Orthorhombic Sn2CGe from first principles

This crystal was modelled from Si2CGe (Pmn21; itself made from SiC by substitution) by replacing Si by Sn.

LDA: plane-wave DFT (GPAW), gave the structure
PET-MAD-S 1.6: machine-learned potential, relaxed for itself

Computing times, on virtual CPUs of a shared server
Method | k-points | One run
LDA (GPAW) | 10×5×7 | 3.5 min on 6 CPUs
TPSS (VASP) | 10×5×7 | not given
PET-MAD-S 1.6 | n/a | under 1 s on 1 CPU
One run is the wall time to compute the 8-atom cell from scratch, at fixed geometry with those k-points, plus any analysis of its bands, orbitals and charges, which differs between methods.

The density of states is a broadened average over interpolated bands, and can be 20% or more from the value at the Fermi level itself. The formation energy's elemental references include diamond-cubic C.

Property | LDA | PET-MAD-S 1.6
Formation energy (eV/atom) | 0.549 | 0.526
Volume per atom (Å³) | 20.68 | 21.50
Bulk modulus (GPa) | n/a | 78
Density of states at E_F (states/eV per atom) | 0.09 | n/a

It has no band gap in LDA.

At 0 K, PET-MAD-S 1.6 finds no imaginary vibration in a supercell of 32 atoms. In LDA it is unstable against its elements.

The crystal is orthorhombic (Pmn21). Its primitive cell in POSCAR format:
Sn2CGe
1.0
3.843 0 0
0 7.9077 0
0 0 5.4449
C Sn Ge
2 4 2
Direct
0 0.9007 0.9966
0.5 0.0993 0.4966
0.5 0.9035 0.2124
0 0.0965 0.7124
0.5 0.3386 0.2979
0 0.6614 0.7979
0 0.3629 0.9931
0.5 0.6371 0.4931